Computed properties of Li2TiWO6 (Pmm2)

The starting structure is that of KNbO3 (P4mm), with Nb replaced by equal parts of Ti and W and K replaced by Li in one ordered arrangement.

The geometry is from PBE (VASP, 520 eV cutoff) under symmetry constraints. Single-point runs followed with the hybrid HSE06 (VASP) and r2SCAN (VASP). Values from the machine-learned potential CHGNet 0.3.0 follow a separate relaxation.

Computing times, on virtual CPUs of a shared server
Method | k-points | One run
PBE (VASP) | 8×4×7 | 2.3 min on 2 CPUs
r2SCAN (VASP) | 8×4×7 | 8.9 min on 2 CPUs
HSE06 (VASP) | 4×2×4 | 9.5 min on 6 CPUs
CHGNet 0.3.0 | n/a | under 1 s on 1 CPU
One run is the wall time to compute the 10-atom cell from scratch, at fixed geometry with those k-points, plus any analysis of its bands, orbitals and charges, which differs between methods.

A machine-learned potential finds that this structure, once disturbed, distorts and gains at least 56 meV per atom. Spin-orbit coupling is left out of the properties listed below, though the crystal holds W. In r2SCAN, the valence edge lies off the points of symmetry and was only roughly located, which at times puts the hole mass 10% or more off.

The crystal is orthorhombic (Pmm2). Its primitive cell in fractional coordinates:
a, b, c = 3.801, 7.683, 4.135 Å; α, β, γ = 90°, 90°, 90°
Li 0.5 0.3081 0.3431
Li 0.5 0.6919 0.3431
O 0 0.2424 0.0901
O 0.5 0 0.0905
O 0 0 0.5849
O 0 0.7576 0.0901
O 0.5 0.5 0.0546
O 0 0.5 0.5506
Ti 0 0.5 0.9701
W 0 0 0.0133

Ti has 5 O at 1.73 to 2.04 Å; W has 6 O at 1.77 to 2.36 Å.

Property | Method and value
Band gap (eV) | PBE gives 1.31, HSE06 gives 2.49, r2SCAN gives 1.56
Formation energy (eV/atom) | PBE gives −2.387
Volume per atom (Å³) | PBE gives 12.08, CHGNet 0.3.0 gives 12.11
Harmonic-mean hole mass (m_e) | r2SCAN gives 1.57

In PBE the gap is indirect; the valence edge is mainly O p; the conduction edge is mainly W d and Ti d.

At 0 K, CHGNet 0.3.0 finds almost no stiffness against one strain.